Relaxed structures: InGaSSe

In InGaSSe, every In atom was replaced by Li, Au or Tl. Each began in the structure of InGaSSe, and the atoms and the lattice relaxed within its symmetry.

InGaSSe (P63mc), relaxed in vdW-DF3-opt2 (Quantum ESPRESSO):
{"group": "P6_3mc", "cell": {"a": 3.81, "c": 16.236}, "sites": [["Ga", "2b", "1/3", "2/3", 0.163], ["In", "2b", "1/3", "2/3", 0.3246], ["S", "2b", "1/3", "2/3", 0.601], ["Se", "2b", "1/3", "2/3", 0.9115]]}

InGaSSe (P63mc), relaxed in LDA (GPAW):
{"group": "P6_3mc", "cell": {"a": 3.744, "c": 15.881}, "sites": [["Ga", "2b", "1/3", "2/3", 0.163], ["In", "2b", "1/3", "2/3", 0.3249], ["S", "2b", "1/3", "2/3", 0.5997], ["Se", "2b", "1/3", "2/3", 0.9124]]}

InGaSSe (P63mc), relaxed in r2SCAN+D3(BJ)-ATM (our DFT code):
{"group": "P6_3mc", "cell": {"a": 3.792, "c": 16.425}, "sites": [["Ga", "2b", "1/3", "2/3", 0.1641], ["In", "2b", "1/3", "2/3", 0.3233], ["S", "2b", "1/3", "2/3", 0.6046], ["Se", "2b", "1/3", "2/3", 0.908]]}

InGaSSe (P63mc), relaxed in HSE06+D3(BJ) (our DFT code):
{"group": "P6_3mc", "cell": {"a": 3.755, "c": 15.953}, "sites": [["Ga", "2b", "1/3", "2/3", 0.162], ["In", "2b", "1/3", "2/3", 0.325], ["S", "2b", "1/3", "2/3", 0.6007], ["Se", "2b", "1/3", "2/3", 0.9123]]}

AuGaSSe (P63mc), unstable to distortion according to a learned potential, relaxed in rVV10 (our DFT code):
{"group": "P6_3mc", "cell": {"a": 3.725, "c": 15.771}, "sites": [["Au", "2b", "1/3", "2/3", 0.324], ["Ga", "2b", "1/3", "2/3", 0.1652], ["S", "2b", "1/3", "2/3", 0.5961], ["Se", "2b", "1/3", "2/3", 0.9148]]}

AuGaSSe (P63mc), unstable to distortion according to a learned potential, relaxed in LDA (GPAW):
{"group": "P6_3mc", "cell": {"a": 3.57, "c": 15.367}, "sites": [["Au", "2b", "1/3", "2/3", 0.3242], ["Ga", "2b", "1/3", "2/3", 0.1653], ["S", "2b", "1/3", "2/3", 0.5918], ["Se", "2b", "1/3", "2/3", 0.9187]]}

AuGaSSe (P63mc), unstable to distortion according to a learned potential, relaxed in r2SCAN+D3(BJ)-ATM (our DFT code):
{"group": "P6_3mc", "cell": {"a": 3.699, "c": 15.542}, "sites": [["Au", "2b", "1/3", "2/3", 0.3245], ["Ga", "2b", "1/3", "2/3", 0.1666], ["S", "2b", "1/3", "2/3", 0.6003], ["Se", "2b", "1/3", "2/3", 0.9086]]}

AuGaSSe (P63mc), unstable to distortion according to a learned potential, relaxed in HSE06+D3(BJ) (our DFT code):
{"group": "P6_3mc", "cell": {"a": 3.565, "c": 15.425}, "sites": [["Au", "2b", "1/3", "2/3", 0.3238], ["Ga", "2b", "1/3", "2/3", 0.1649], ["S", "2b", "1/3", "2/3", 0.5938], ["Se", "2b", "1/3", "2/3", 0.9175]]}

TlGaSSe (P63mc), relaxed in vdW-DF3-opt2 (Quantum ESPRESSO):
{"group": "P6_3mc", "cell": {"a": 3.852, "c": 16.194}, "sites": [["Ga", "2b", "1/3", "2/3", 0.1601], ["S", "2b", "1/3", "2/3", 0.6006], ["Se", "2b", "1/3", "2/3", 0.9163], ["Tl", "2b", "1/3", "2/3", 0.3231]]}

TlGaSSe (P63mc), relaxed in LDA (GPAW):
{"group": "P6_3mc", "cell": {"a": 3.779, "c": 15.808}, "sites": [["Ga", "2b", "1/3", "2/3", 0.1605], ["S", "2b", "1/3", "2/3", 0.5993], ["Se", "2b", "1/3", "2/3", 0.9169], ["Tl", "2b", "1/3", "2/3", 0.3233]]}

TlGaSSe (P63mc), relaxed in r2SCAN+D3(BJ)-ATM (our DFT code):
{"group": "P6_3mc", "cell": {"a": 3.823, "c": 16.377}, "sites": [["Ga", "2b", "1/3", "2/3", 0.1617], ["S", "2b", "1/3", "2/3", 0.6045], ["Se", "2b", "1/3", "2/3", 0.9124], ["Tl", "2b", "1/3", "2/3", 0.3214]]}

TlGaSSe (P63mc), relaxed in HSE06+D3(BJ) (our DFT code):
{"group": "P6_3mc", "cell": {"a": 3.783, "c": 15.872}, "sites": [["Ga", "2b", "1/3", "2/3", 0.1597], ["S", "2b", "1/3", "2/3", 0.6007], ["Se", "2b", "1/3", "2/3", 0.9164], ["Tl", "2b", "1/3", "2/3", 0.3232]]}

AuGaSSe (P63mc), held on the lattice of InGaSSe, relaxed in r2SCAN+D3(BJ) (our DFT code):
{"group": "P6_3mc", "cell": {"a": 3.788, "c": 16.344}, "sites": [["Au", "2b", "1/3", "2/3", 0.3228], ["Ga", "2b", "1/3", "2/3", 0.1717], ["S", "2b", "1/3", "2/3", 0.6109], ["Se", "2b", "1/3", "2/3", 0.8946]]}

AuGaSSe (P63mc), held on the lattice of InGaSSe, relaxed in rVV10 (our DFT code):
{"group": "P6_3mc", "cell": {"a": 3.875, "c": 16.295}, "sites": [["Au", "2b", "1/3", "2/3", 0.3249], ["Ga", "2b", "1/3", "2/3", 0.1692], ["S", "2b", "1/3", "2/3", 0.606], ["Se", "2b", "1/3", "2/3", 0.8999]]}

AuGaSSe (P63mc), held on the lattice of InGaSSe, relaxed in LDA (GPAW):
{"group": "P6_3mc", "cell": {"a": 3.745, "c": 15.873}, "sites": [["Au", "2b", "1/3", "2/3", 0.3248], ["Ga", "2b", "1/3", "2/3", 0.1695], ["S", "2b", "1/3", "2/3", 0.6048], ["Se", "2b", "1/3", "2/3", 0.9009]]}

AuGaSSe (P63mc), held on the lattice of InGaSSe, relaxed in r2SCAN+D3(BJ)-ATM (our DFT code):
{"group": "P6_3mc", "cell": {"a": 3.792, "c": 16.422}, "sites": [["Au", "2b", "1/3", "2/3", 0.3225], ["Ga", "2b", "1/3", "2/3", 0.1721], ["S", "2b", "1/3", "2/3", 0.6118], ["Se", "2b", "1/3", "2/3", 0.8936]]}

AuGaSSe (P63mc), held on the lattice of InGaSSe, relaxed in HSE06+D3(BJ) (our DFT code):
{"group": "P6_3mc", "cell": {"a": 3.756, "c": 15.95}, "sites": [["Au", "2b", "1/3", "2/3", 0.3248], ["Ga", "2b", "1/3", "2/3", 0.1694], ["S", "2b", "1/3", "2/3", 0.6068], ["Se", "2b", "1/3", "2/3", 0.899]]}
